Relaxed structures: CoRh2Te4

The outermost plane of Te on both faces of a (001) film of CoRh2Te4 was replaced by S or Se. The film has 14 atoms in its cell. They relaxed, at the in-plane lattice that an earlier step gave it.

A (001) film of CoRh2Te4, about 12 Å thick (on the ordered crystal's own axes), spin-polarized, relaxed in PBEsol:
14
Lattice="3.9495 0 0 -1.9747 6.2321 0 0 0 24.0251" pbc="T T F"
Te 0 3.541 6.692
Rh 0 5.865 7.716
Te 1.975 1.963 8.88
Co 0 3.546 9.215
Te 1.975 5.349 9.231
Rh 0 1.304 10.737
Te 0 3.741 11.743
Te 1.975 0.649 12.282
Rh 1.975 3.086 13.288
Co 1.975 0.844 14.81
Te 1.975 5.273 14.795
Te 0 2.427 15.145
Rh 0 4.757 16.309
Te 1.975 0.849 17.333

A (001) film of CoRh2Te4, about 12 Å thick (on the ordered crystal's own axes), spin-polarized, relaxed in r2SCAN (doubtful):
14
Lattice="3.9495 0 0 -1.9747 6.2321 0 0 0 24.0251" pbc="T T F"
Te 0 3.471 6.514
Rh 0 5.782 7.584
Te 1.975 1.86 8.816
Co 0 3.515 9.091
Te 1.975 5.317 9.147
Rh 0 1.27 10.669
Te 0 3.687 11.729
Te 1.975 0.703 12.296
Rh 1.975 3.12 13.356
Co 1.975 0.875 14.934
Te 1.975 5.305 14.878
Te 0 2.53 15.209
Rh 0 4.84 16.441
Te 1.975 0.919 17.511

A (001) film of CoRh2Te4, about 12 Å thick (on the ordered crystal's own axes), with S for the outermost Te, relaxed in PBEsol:
14
Lattice="3.9495 0 0 -1.9747 6.2321 0 0 0 23.6414" pbc="T T F"
S 0 3.655 6.839
Rh 0 5.757 7.545
Te 1.975 1.917 8.646
Co 0 3.474 8.973
Te 1.975 5.331 9.08
Rh 0 1.296 10.528
Te 0 3.719 11.544
Te 1.975 0.671 12.098
Rh 1.975 3.093 13.113
Te 1.975 5.291 14.561
Co 1.975 0.916 14.668
Te 0 2.473 14.995
Rh 0 4.865 16.096
S 1.975 0.735 16.803

A (001) film of CoRh2Te4, about 12 Å thick (on the ordered crystal's own axes), with S for the outermost Te, relaxed in r2SCAN:
14
Lattice="3.9495 0 0 -1.9747 6.2321 0 0 0 23.6414" pbc="T T F"
S 0 3.672 6.735
Rh 0 5.778 7.454
Te 1.975 1.921 8.596
Co 0 3.475 8.881
Te 1.975 5.339 9.002
Rh 0 1.287 10.507
Te 0 3.7 11.528
Te 1.975 0.69 12.113
Rh 1.975 3.103 13.135
Te 1.975 5.283 14.639
Co 1.975 0.915 14.761
Te 0 2.469 15.045
Rh 0 4.844 16.187
S 1.975 0.718 16.906

A (001) film of CoRh2Te4, about 12 Å thick (on the ordered crystal's own axes), with Se for the outermost Te, relaxed in PBEsol:
14
Lattice="3.9495 0 0 -1.9747 6.2321 0 0 0 23.6414" pbc="T T F"
Se 0 3.607 6.709
Rh 0 5.816 7.541
Te 1.975 1.952 8.658
Co 0 3.517 9.013
Te 1.975 5.349 9.062
Rh 0 1.304 10.537
Te 0 3.733 11.552
Te 1.975 0.657 12.09
Rh 1.975 3.086 13.105
Co 1.975 0.873 14.628
Te 1.975 5.273 14.579
Te 0 2.438 14.983
Rh 0 4.806 16.101
Se 1.975 0.782 16.932

A (001) film of CoRh2Te4, about 12 Å thick (on the ordered crystal's own axes), with Se for the outermost Te, relaxed in r2SCAN:
14
Lattice="3.9495 0 0 -1.9747 6.2321 0 0 0 23.6414" pbc="T T F"
Se 0 3.625 6.61
Rh 0 5.838 7.454
Te 1.975 1.954 8.617
Co 0 3.517 8.929
Te 1.975 5.358 8.987
Rh 0 1.293 10.519
Te 0 3.716 11.532
Te 1.975 0.674 12.11
Rh 1.975 3.097 13.122
Co 1.975 0.873 14.713
Te 1.975 5.264 14.654
Te 0 2.436 15.025
Rh 0 4.784 16.188
Se 1.975 0.765 17.031
